Crystal record: CsCdHgGaSe4 (C2)

CsCdHgGaSe4 was built from CsHg2GaSe4 (I222) by replacing 50% of the Hg by Cd in an ordered pattern.

Our DFT code relaxed the cell in r2SCAN, with our DFT code's soft PAW datasets, plane waves to 500 eV, Gaussian smearing of 0.02 eV. That geometry also served for the hybrid HSE06 (VASP). A copy was also relaxed with PBEsol (our DFT code).

Computing times, on virtual CPUs of a shared AMD EPYC server
Method | k-points | One run
r2SCAN (our DFT code) | 5×5×5 | 3 min on 1 CPU
PBEsol (our DFT code) | 5×5×5 | 1.8 min on 1 CPU
r2SCAN+D4 (our DFT code) | 5×5×5 | 80 s on 1 CPU
SCAN+rVV10 (VASP) | 5×5×5 | not given
r2SCANh (VASP) | 3×3×3 | not given
HSE06 (VASP) | 3×3×3 | not given
One run is the wall time to compute the 8-atom cell from scratch, at fixed geometry with those k-points, plus any analysis of its bands, orbitals and charges, which differs between methods.

A machine-learned potential finds that this structure, once disturbed, distorts and gains at least 15 meV per atom. Spin-orbit coupling is left out of the properties listed below, though the crystal holds Hg.

The crystal is monoclinic (C2). Its primitive cell in extended XYZ format, in Å:
8
Lattice="-3.3247 4.0696 4.5986 3.3247 -4.0696 4.5986 3.4401 4.1608 -4.5986" pbc="T T T"
Ga 0 0 4.607
Se 1.348 1.469 3.202
Se 2.092 2.692 -1.397
Se 1.371 -1.424 5.978
Se 2.069 5.584 1.379
Cs 0 0 9.162
Cd 0.058 4.115 1.647
Hg 3.382 0.046 3.014

Cs has 8 Se at 3.58 to 3.80 Å; Ga has 4 Se at 2.41 to 2.44 Å.

Property | r2SCAN | HSE06 | PBEsol
Band gap (eV) | 1.55 | 2.11 | 1.08
Formation energy (eV/atom) | −0.766 | n/a | −0.604
Volume per atom (Å³) | 32.00 | n/a | 30.44
Harmonic-mean electron mass (m_e) | 0.237 | n/a | 0.203
Harmonic-mean hole mass (m_e) | 1.22 | n/a | 1.00
Mean electronic permittivity | 5.49 | n/a | n/a

In r2SCAN the gap is direct; the valence edge is mainly Se p. Local-orbital LDA in the program CP2K disagrees on the harmonic-mean hole mass, giving 0.69 m_e.

At 0 K, r2SCAN finds it unstable, with imaginary vibration at the zone centre (down to 26i cm⁻¹).